Crystal record: Ge2Sb2Se5 (R3m)

Ge2Sb2Se5 was modelled from Ge2Bi2Te5 (R3m) by replacing Te by Se, then replacing Bi by Sb.

Method
We optimised the atoms and lattice with plane-wave rVV10 in our DFT code, keeping the symmetry. We then ran the hybrid HSE06 (our DFT code) and TASK (VASP) on the result. For comparison we relaxed it with r2SCAN+rVV10 (our DFT code).

Computing times, on virtual CPUs of a shared AMD EPYC server
Method | k-points | One run
rVV10 (our DFT code) | 9×9×9 | 2.9 min on 1 CPU
r2SCAN+rVV10 (our DFT code) | 9×9×9 | 78 s on 2 CPUs
TASK (VASP) | 9×9×9 | not given
HSE06 (our DFT code) | 5×5×5 | 60 s on 6 CPUs
r2SCANh+SOC (our DFT code) | 5×5×5 | 3.3 min on 16 CPUs
One run is the wall time to compute the 9-atom cell from scratch, at fixed geometry with those k-points, plus any analysis of its bands, orbitals and charges, which differs between methods.

Spin-orbit coupling is left out of the properties listed below, though the crystal holds Sb. TASK is a meta-GGA for band gaps, whose exchange depends strongly on the kinetic energy density, with LDA correlation. The geometry comes from the rVV10 functional, which tends to make lattice constants too large, by up to about 3%.

Structure
data_Ge2Sb2Se5
_symmetry_space_group_name_H-M 'R3m'
_symmetry_Int_Tables_number 160
_cell_length_a 4.049
_cell_length_b 4.049
_cell_length_c 51.465
_cell_angle_alpha 90
_cell_angle_beta 90
_cell_angle_gamma 120
loop_
_atom_site_label
_atom_site_fract_x
_atom_site_fract_y
_atom_site_fract_z
Ge1 0 0 0.19
Ge2 0 0 0.5937
Se1 0 0 0.1088
Se2 0 0 0.304
Se3 0 0 0.498
Se4 0 0 0.7057
Se5 0 0 0.9014
Sb1 0 0 0.0026
Sb2 0 0 0.4115

Ge has 6 Se at 2.68 to 3.28 Å; Sb has 6 Se at 2.82 to 3.08 Å.

Properties
Property | Method and value
Band gap (eV) | rVV10 gives 0.11, HSE06 gives 0.31, TASK gives 0.30
Formation energy (eV/atom) | rVV10 gives −0.240, r2SCAN+rVV10 gives −0.211
Volume per atom (Å³) | rVV10 gives 27.07, r2SCAN+rVV10 gives 25.55
Bulk modulus (GPa) | rVV10 gives 36, r2SCAN+rVV10 gives 35
Shear modulus (GPa) | rVV10 gives 14, r2SCAN+rVV10 gives 18
Highest TO phonon at Γ (cm⁻¹) | rVV10 gives 205, r2SCAN+rVV10 gives 223

Stability
At 0 K, rVV10 finds no imaginary vibration at the zone centre.